Relaxed structures: Ge5SnS5Se

Hydrostatic pressure was applied to Ge5SnS5Se. The atoms and the lattice relaxed at each pressure.

Ge5SnS5Se (P3m1), relaxed in PBEsol (GPAW):
{"group": "P3m1", "cell": {"a": 3.821, "c": 19.247}, "sites": [["Ge", "1a", 0, 0, 0.3362], ["Ge", "1a", 0, 0, 0.8158], ["Ge", "1b", "1/3", "2/3", 0.4964], ["Ge", "1c", "2/3", "1/3", 0.1766], ["Ge", "1c", "2/3", "1/3", 0.6564], ["S", "1a", 0, 0, 0.5865], ["S", "1b", "1/3", "2/3", 0.2668], ["S", "1b", "1/3", "2/3", 0.746], ["S", "1c", "2/3", "1/3", 0.4265], ["S", "1c", "2/3", "1/3", 0.9048], ["Se", "1a", 0, 0, 0.0996], ["Sn", "1b", "1/3", "2/3", 0.9883]]}

Ge5SnS5Se (P3m1), relaxed in LDA (VASP):
{"group": "P3m1", "cell": {"a": 3.808, "c": 19.093}, "sites": [["Ge", "1a", 0, 0, 0.3365], ["Ge", "1a", 0, 0, 0.8165], ["Ge", "1b", "1/3", "2/3", 0.4967], ["Ge", "1c", "2/3", "1/3", 0.1768], ["Ge", "1c", "2/3", "1/3", 0.6569], ["S", "1a", 0, 0, 0.5861], ["S", "1b", "1/3", "2/3", 0.2662], ["S", "1b", "1/3", "2/3", 0.7458], ["S", "1c", "2/3", "1/3", 0.426], ["S", "1c", "2/3", "1/3", 0.9048], ["Se", "1a", 0, 0, 0.0988], ["Sn", "1b", "1/3", "2/3", 0.989]]}

Ge5SnS5Se (P3m1), relaxed in r2SCAN (VASP) (doubtful: it relaxed to a cell whose proportions differ from the given one's by over 8%):
{"group": "P3m1", "cell": {"a": 3.788, "c": 21.905}, "sites": [["Ge", "1a", 0, 0, 0.3311], ["Ge", "1a", 0, 0, 0.8084], ["Ge", "1b", "1/3", "2/3", 0.4903], ["Ge", "1c", "2/3", "1/3", 0.1701], ["Ge", "1c", "2/3", "1/3", 0.6495], ["S", "1a", 0, 0, 0.5932], ["S", "1b", "1/3", "2/3", 0.2748], ["S", "1b", "1/3", "2/3", 0.752], ["S", "1c", "2/3", "1/3", 0.4339], ["S", "1c", "2/3", "1/3", 0.911], ["Se", "1a", 0, 0, 0.1069], ["Sn", "1b", "1/3", "2/3", 0.9788]]}

Ge5SnS5Se (P3m1), at 1.5 GPa, relaxed in PBEsol (GPAW):
{"group": "P3m1", "cell": {"a": 3.799, "c": 18.955}, "sites": [["Ge", "1a", 0, 0, 0.3377], ["Ge", "1a", 0, 0, 0.8168], ["Ge", "1b", "1/3", "2/3", 0.4977], ["Ge", "1c", "2/3", "1/3", 0.1783], ["Ge", "1c", "2/3", "1/3", 0.6576], ["S", "1a", 0, 0, 0.5851], ["S", "1b", "1/3", "2/3", 0.2657], ["S", "1b", "1/3", "2/3", 0.7443], ["S", "1c", "2/3", "1/3", 0.4253], ["S", "1c", "2/3", "1/3", 0.903], ["Se", "1a", 0, 0, 0.0987], ["Sn", "1b", "1/3", "2/3", 0.9897]]}

Ge5SnS5Se (P3m1), at 1.5 GPa, relaxed in LDA (VASP):
{"group": "P3m1", "cell": {"a": 3.786, "c": 18.846}, "sites": [["Ge", "1a", 0, 0, 0.338], ["Ge", "1a", 0, 0, 0.8175], ["Ge", "1b", "1/3", "2/3", 0.498], ["Ge", "1c", "2/3", "1/3", 0.1784], ["Ge", "1c", "2/3", "1/3", 0.6581], ["S", "1a", 0, 0, 0.5846], ["S", "1b", "1/3", "2/3", 0.2651], ["S", "1b", "1/3", "2/3", 0.7441], ["S", "1c", "2/3", "1/3", 0.4247], ["S", "1c", "2/3", "1/3", 0.903], ["Se", "1a", 0, 0, 0.098], ["Sn", "1b", "1/3", "2/3", 0.9905]]}

Ge5SnS5Se (P3m1), at 1.5 GPa, relaxed in r2SCAN (VASP):
{"group": "P3m1", "cell": {"a": 3.803, "c": 20.353}, "sites": [["Ge", "1a", 0, 0, 0.332], ["Ge", "1a", 0, 0, 0.812], ["Ge", "1b", "1/3", "2/3", 0.4922], ["Ge", "1c", "2/3", "1/3", 0.1719], ["Ge", "1c", "2/3", "1/3", 0.6525], ["S", "1a", 0, 0, 0.591], ["S", "1b", "1/3", "2/3", 0.2707], ["S", "1b", "1/3", "2/3", 0.7507], ["S", "1c", "2/3", "1/3", 0.4307], ["S", "1c", "2/3", "1/3", 0.9095], ["Se", "1a", 0, 0, 0.1033], ["Sn", "1b", "1/3", "2/3", 0.9836]]}

Ge5SnS5Se (P3m1), at 3 GPa, relaxed in PBEsol (GPAW):
{"group": "P3m1", "cell": {"a": 3.776, "c": 18.771}, "sites": [["Ge", "1a", 0, 0, 0.339], ["Ge", "1a", 0, 0, 0.8177], ["Ge", "1b", "1/3", "2/3", 0.4988], ["Ge", "1c", "2/3", "1/3", 0.1797], ["Ge", "1c", "2/3", "1/3", 0.6585], ["S", "1a", 0, 0, 0.5837], ["S", "1b", "1/3", "2/3", 0.2649], ["S", "1b", "1/3", "2/3", 0.7429], ["S", "1c", "2/3", "1/3", 0.4242], ["S", "1c", "2/3", "1/3", 0.9016], ["Se", "1a", 0, 0, 0.0981], ["Sn", "1b", "1/3", "2/3", 0.9909]]}

Ge5SnS5Se (P3m1), at 3 GPa, relaxed in LDA (VASP):
{"group": "P3m1", "cell": {"a": 3.764, "c": 18.67}, "sites": [["Ge", "1a", 0, 0, 0.3393], ["Ge", "1a", 0, 0, 0.8185], ["Ge", "1b", "1/3", "2/3", 0.4992], ["Ge", "1c", "2/3", "1/3", 0.1799], ["Ge", "1c", "2/3", "1/3", 0.6591], ["S", "1a", 0, 0, 0.5832], ["S", "1b", "1/3", "2/3", 0.2641], ["S", "1b", "1/3", "2/3", 0.7425], ["S", "1c", "2/3", "1/3", 0.4235], ["S", "1c", "2/3", "1/3", 0.9015], ["Se", "1a", 0, 0, 0.0973], ["Sn", "1b", "1/3", "2/3", 0.9918]]}

Ge5SnS5Se (P3m1), at 3 GPa, relaxed in r2SCAN (VASP):
{"group": "P3m1", "cell": {"a": 3.788, "c": 19.786}, "sites": [["Ge", "1a", 0, 0, 0.3334], ["Ge", "1a", 0, 0, 0.8132], ["Ge", "1b", "1/3", "2/3", 0.4936], ["Ge", "1c", "2/3", "1/3", 0.1734], ["Ge", "1c", "2/3", "1/3", 0.6539], ["S", "1a", 0, 0, 0.5896], ["S", "1b", "1/3", "2/3", 0.2695], ["S", "1b", "1/3", "2/3", 0.7491], ["S", "1c", "2/3", "1/3", 0.4294], ["S", "1c", "2/3", "1/3", 0.9077], ["Se", "1a", 0, 0, 0.102], ["Sn", "1b", "1/3", "2/3", 0.9853]]}

Ge5SnS5Se (P3m1), at 4.5 GPa, relaxed in PBEsol (GPAW):
{"group": "P3m1", "cell": {"a": 3.754, "c": 18.617}, "sites": [["Ge", "1a", 0, 0, 0.3401], ["Ge", "1a", 0, 0, 0.8186], ["Ge", "1b", "1/3", "2/3", 0.4998], ["Ge", "1c", "2/3", "1/3", 0.1811], ["Ge", "1c", "2/3", "1/3", 0.6595], ["S", "1a", 0, 0, 0.5824], ["S", "1b", "1/3", "2/3", 0.2641], ["S", "1b", "1/3", "2/3", 0.7415], ["S", "1c", "2/3", "1/3", 0.423], ["S", "1c", "2/3", "1/3", 0.9002], ["Se", "1a", 0, 0, 0.0975], ["Sn", "1b", "1/3", "2/3", 0.9922]]}

Ge5SnS5Se (P3m1), at 4.5 GPa, relaxed in LDA (VASP):
{"group": "P3m1", "cell": {"a": 3.743, "c": 18.546}, "sites": [["Ge", "1a", 0, 0, 0.3404], ["Ge", "1a", 0, 0, 0.8193], ["Ge", "1b", "1/3", "2/3", 0.5002], ["Ge", "1c", "2/3", "1/3", 0.1813], ["Ge", "1c", "2/3", "1/3", 0.66], ["S", "1a", 0, 0, 0.5819], ["S", "1b", "1/3", "2/3", 0.2634], ["S", "1b", "1/3", "2/3", 0.7412], ["S", "1c", "2/3", "1/3", 0.4224], ["S", "1c", "2/3", "1/3", 0.9003], ["Se", "1a", 0, 0, 0.0968], ["Sn", "1b", "1/3", "2/3", 0.993]]}

Ge5SnS5Se (P3m1), at 4.5 GPa, relaxed in r2SCAN (VASP):
{"group": "P3m1", "cell": {"a": 3.771, "c": 19.4}, "sites": [["Ge", "1a", 0, 0, 0.3348], ["Ge", "1a", 0, 0, 0.814], ["Ge", "1b", "1/3", "2/3", 0.4948], ["Ge", "1c", "2/3", "1/3", 0.1749], ["Ge", "1c", "2/3", "1/3", 0.6548], ["S", "1a", 0, 0, 0.5883], ["S", "1b", "1/3", "2/3", 0.2686], ["S", "1b", "1/3", "2/3", 0.7475], ["S", "1c", "2/3", "1/3", 0.4284], ["S", "1c", "2/3", "1/3", 0.9062], ["Se", "1a", 0, 0, 0.1011], ["Sn", "1b", "1/3", "2/3", 0.9865]]}

Ge5SnS5Se (P3m1), at 6 GPa, relaxed in PBEsol (GPAW) (doubtful):
{"group": "P3m1", "cell": {"a": 3.732, "c": 18.513}, "sites": [["Ge", "1a", 0, 0, 0.341], ["Ge", "1a", 0, 0, 0.8192], ["Ge", "1b", "1/3", "2/3", 0.5005], ["Ge", "1c", "2/3", "1/3", 0.1822], ["Ge", "1c", "2/3", "1/3", 0.6601], ["S", "1a", 0, 0, 0.5814], ["S", "1b", "1/3", "2/3", 0.2634], ["S", "1b", "1/3", "2/3", 0.7404], ["S", "1c", "2/3", "1/3", 0.4221], ["S", "1c", "2/3", "1/3", 0.8992], ["Se", "1a", 0, 0, 0.0971], ["Sn", "1b", "1/3", "2/3", 0.9933]]}

Ge5SnS5Se (P3m1), at 6 GPa, relaxed in LDA (VASP):
{"group": "P3m1", "cell": {"a": 3.722, "c": 18.46}, "sites": [["Ge", "1a", 0, 0, 0.3411], ["Ge", "1a", 0, 0, 0.8197], ["Ge", "1b", "1/3", "2/3", 0.5007], ["Ge", "1c", "2/3", "1/3", 0.1821], ["Ge", "1c", "2/3", "1/3", 0.6604], ["S", "1a", 0, 0, 0.5811], ["S", "1b", "1/3", "2/3", 0.263], ["S", "1b", "1/3", "2/3", 0.7404], ["S", "1c", "2/3", "1/3", 0.4218], ["S", "1c", "2/3", "1/3", 0.8994], ["Se", "1a", 0, 0, 0.0966], ["Sn", "1b", "1/3", "2/3", 0.9936]]}

Ge5SnS5Se (P3m1), at 6 GPa, relaxed in r2SCAN (VASP):
{"group": "P3m1", "cell": {"a": 3.753, "c": 19.111}, "sites": [["Ge", "1a", 0, 0, 0.336], ["Ge", "1a", 0, 0, 0.8148], ["Ge", "1b", "1/3", "2/3", 0.4959], ["Ge", "1c", "2/3", "1/3", 0.1761], ["Ge", "1c", "2/3", "1/3", 0.6557], ["S", "1a", 0, 0, 0.5872], ["S", "1b", "1/3", "2/3", 0.2679], ["S", "1b", "1/3", "2/3", 0.7462], ["S", "1c", "2/3", "1/3", 0.4275], ["S", "1c", "2/3", "1/3", 0.9048], ["Se", "1a", 0, 0, 0.1003], ["Sn", "1b", "1/3", "2/3", 0.9876]]}

Ge5SnS5Se (P3m1), at 6 GPa, relaxed in MS-B86bl (VASP):
{"group": "P3m1", "cell": {"a": 3.779, "c": 18.769}, "sites": [["Ge", "1a", 0, 0, 0.3389], ["Ge", "1a", 0, 0, 0.8182], ["Ge", "1b", "1/3", "2/3", 0.4986], ["Ge", "1c", "2/3", "1/3", 0.1794], ["Ge", "1c", "2/3", "1/3", 0.659], ["S", "1a", 0, 0, 0.5834], ["S", "1b", "1/3", "2/3", 0.2642], ["S", "1b", "1/3", "2/3", 0.7429], ["S", "1c", "2/3", "1/3", 0.4236], ["S", "1c", "2/3", "1/3", 0.9021], ["Se", "1a", 0, 0, 0.0977], ["Sn", "1b", "1/3", "2/3", 0.992]]}
